Relaxed structures: Zn2Al3

One point defect at a time was put into Zn2Al3: Zn-on-Al antisite (next to 6 Al and 6 Zn); B interstitial. The perfect cell has 35 atoms. Its lattice was held, and the atoms relaxed.

Zn2Al3 (P-3m1), relaxed in r2SCAN:
{"group": "P-3m1", "cell": {"a": 2.794, "c": 11.43}, "sites": [["Al", "1a", 0, 0, 0], ["Al", "2d", "1/3", "2/3", 0.6031], ["Zn", "2d", "1/3", "2/3", 0.198]]}

Zn2Al3 (P-3m1), relaxed in PBEsol:
{"group": "P-3m1", "cell": {"a": 2.796, "c": 11.461}, "sites": [["Al", "1a", 0, 0, 0], ["Al", "2d", "1/3", "2/3", 0.6043], ["Zn", "2d", "1/3", "2/3", 0.1972]]}

Zn2Al3 (P-3m1), relaxed in r2SCAN+rVV10:
{"group": "P-3m1", "cell": {"a": 2.785, "c": 11.415}, "sites": [["Al", "1a", 0, 0, 0], ["Al", "2d", "1/3", "2/3", 0.6033], ["Zn", "2d", "1/3", "2/3", 0.1979]]}

A neutral Zn-on-Al antisite (next to 6 Al and 6 Zn) in Zn2Al3 (P-3m1), 35-atom cell, relaxed in r2SCAN:
{"group": "P-3", "cell": {"a": 7.391, "c": 11.43}, "sites": [["Al", "2d", "1/3", "2/3", 0.3966], ["Al", "6g", 0.0475, 0.8094, 0.3964], ["Al", "6g", 0.0953, 0.6191, 0.6032], ["Al", "6g", 0.1425, 0.4267, 0.0002], ["Zn", "1a", 0, 0, 0], ["Zn", "2d", "1/3", "2/3", 0.8032], ["Zn", "6g", 0.0476, 0.8103, 0.8031], ["Zn", "6g", 0.0947, 0.6181, 0.197]]}

A neutral Zn-on-Al antisite (next to 6 Al and 6 Zn) in Zn2Al3 (P-3m1), 35-atom cell, relaxed in PBEsol:
{"group": "P-3", "cell": {"a": 7.398, "c": 11.461}, "sites": [["Al", "2d", "1/3", "2/3", 0.3954], ["Al", "6g", 0.0475, 0.8094, 0.395], ["Al", "6g", 0.0953, 0.6191, 0.6046], ["Al", "6g", 0.1424, 0.4264, 0.0002], ["Zn", "1a", 0, 0, 0], ["Zn", "2d", "1/3", "2/3", 0.8041], ["Zn", "6g", 0.0476, 0.811, 0.8042], ["Zn", "6g", 0.0946, 0.6176, 0.1963]]}

A neutral Zn-on-Al antisite (next to 6 Al and 6 Zn) in Zn2Al3 (P-3m1), 35-atom cell, relaxed in r2SCAN+rVV10:
{"group": "P-3", "cell": {"a": 7.369, "c": 11.415}, "sites": [["Al", "2d", "1/3", "2/3", 0.3963], ["Al", "6g", 0.0475, 0.8094, 0.396], ["Al", "6g", 0.0953, 0.619, 0.6036], ["Al", "6g", 0.1425, 0.4267, 0.0002], ["Zn", "1a", 0, 0, 0], ["Zn", "2d", "1/3", "2/3", 0.8034], ["Zn", "6g", 0.0476, 0.8105, 0.8035], ["Zn", "6g", 0.0946, 0.618, 0.1968]]}

A neutral B interstitial in Zn2Al3 (P-3m1), 35-atom cell, relaxed in r2SCAN:
{"group": "P-3", "cell": {"a": 7.391, "c": 11.43}, "sites": [["Al", "1a", 0, 0, 0], ["Al", "2d", "1/3", "2/3", 0.3996], ["Al", "6g", 0.053, 0.8046, 0.388], ["Al", "6g", 0.0968, 0.6151, 0.6068], ["Al", "6g", 0.1432, 0.4274, 0.9995], ["B", "1b", 0, 0, 0.5], ["Zn", "2d", "1/3", "2/3", 0.8057], ["Zn", "6g", 0.0459, 0.8079, 0.8035], ["Zn", "6g", 0.0954, 0.6179, 0.1941]]}

A neutral B interstitial in Zn2Al3 (P-3m1), 35-atom cell, relaxed in PBEsol:
{"group": "P-3", "cell": {"a": 7.398, "c": 11.461}, "sites": [["Al", "1a", 0, 0, 0], ["Al", "2d", "1/3", "2/3", 0.3991], ["Al", "6g", 0.0531, 0.8043, 0.3868], ["Al", "6g", 0.0969, 0.6159, 0.6077], ["Al", "6g", 0.1433, 0.4274, 0.9994], ["B", "1b", 0, 0, 0.5], ["Zn", "2d", "1/3", "2/3", 0.8062], ["Zn", "6g", 0.0458, 0.808, 0.804], ["Zn", "6g", 0.0956, 0.6175, 0.1934]]}

A neutral B interstitial in Zn2Al3 (P-3m1), 35-atom cell, relaxed in r2SCAN+rVV10:
{"group": "P-3", "cell": {"a": 7.369, "c": 11.415}, "sites": [["Al", "1a", 0, 0, 0], ["Al", "2d", "1/3", "2/3", 0.3994], ["Al", "6g", 0.0527, 0.8044, 0.3877], ["Al", "6g", 0.0968, 0.6154, 0.6067], ["Al", "6g", 0.1433, 0.4276, 0.9994], ["B", "1b", 0, 0, 0.5], ["Zn", "2d", "1/3", "2/3", 0.8056], ["Zn", "6g", 0.046, 0.8078, 0.8036], ["Zn", "6g", 0.0954, 0.6178, 0.194]]}
